Relaxed structures: Sb2SeTe2

Biaxial strain was applied to a sheet of Sb2SeTe2 in its plane. Positive strain is tensile. Only the atoms relaxed in the strained cells.

A sheet of Sb2SeTe2, -3% biaxial strain in its plane, relaxed in PBEsol (VASP):
5
Lattice="4.0306 0 0 -2.0153 3.4906 0 0 0 20.2432" pbc="T T F"
Se 0 2.327 6.401
Sb 2.015 1.164 7.915
Te 0 0 9.975
Sb 0 2.327 12.042
Te 2.015 1.164 13.846

A sheet of Sb2SeTe2, -1.5% biaxial strain in its plane, relaxed in PBEsol (VASP):
5
Lattice="4.0929 0 0 -2.0465 3.5446 0 0 0 20.2432" pbc="T T F"
Se 0 2.363 6.458
Sb 2.046 1.182 7.94
Te 0 0 9.975
Sb 0 2.363 12.014
Te 2.046 1.182 13.792

A sheet of Sb2SeTe2, +3% biaxial strain in its plane, relaxed in PBEsol (VASP):
5
Lattice="4.2799 0 0 -2.14 3.7065 0 0 0 20.2432" pbc="T T F"
Se 0 2.471 6.627
Sb 2.14 1.236 8.012
Te 0 0 9.976
Sb 0 2.471 11.931
Te 2.14 1.236 13.633
